Computed properties of Cs2Zn3ZrF12 (R-3m)

This crystal was modelled from Cs2Cu3ZrF12 (R-3m) by replacing Cu by Zn.

We optimised the atoms and lattice with plane-wave PBE in GPAW, keeping the symmetry. For comparison we relaxed it with the machine-learned potential PET-OMat-S.

Computing times, on virtual CPUs of a shared server
Method | k-points | One run
PBE (GPAW) | 5×5×5 | 4.8 min on 8 CPUs
PET-OMat-S | n/a | under 1 s on 1 CPU
One run is the wall time to compute the 18-atom cell from scratch, at fixed geometry with those k-points, plus any analysis of its bands, orbitals and charges, which differs between methods.

The crystal is trigonal (R-3m). Its primitive cell in POSCAR format:
Cs2Zn3ZrF12
1.0
3.7395 2.159 6.6238
-3.7395 2.159 6.6238
0 -4.3179 6.6238
F Zn Zr Cs
12 3 1 2
Direct
0.4279 0.4279 0.8151
0.8151 0.4279 0.4279
0.4279 0.8151 0.4279
0.5721 0.1849 0.5721
0.5721 0.5721 0.1849
0.1849 0.5721 0.5721
0.5769 0.1841 0.1841
0.1841 0.1841 0.5769
0.1841 0.5769 0.1841
0.8159 0.4231 0.8159
0.4231 0.8159 0.8159
0.8159 0.8159 0.4231
0 0.5 0.5
0.5 0 0.5
0.5 0.5 0
0.5 0.5 0.5
0.8974 0.8974 0.8974
0.1026 0.1026 0.1026

Cs has 3 F at 3.11 Å; Zr has 6 F at 2.02 Å; Zn has 6 F at 2.00 to 2.23 Å.

At 0 K, PET-OMat-S finds no imaginary vibration at the zone centre.

Band gap (eV): PBE gives 3.78
Formation energy (eV/atom): PBE gives −2.845
Volume per atom (Å³): PBE gives 17.83, PET-OMat-S gives 17.91
Bulk modulus (GPa): PET-OMat-S gives 38
Harmonic-mean electron mass (m_e): PBE gives 0.544

In PBE the gap is direct; the valence edge is mainly F p and Zn d.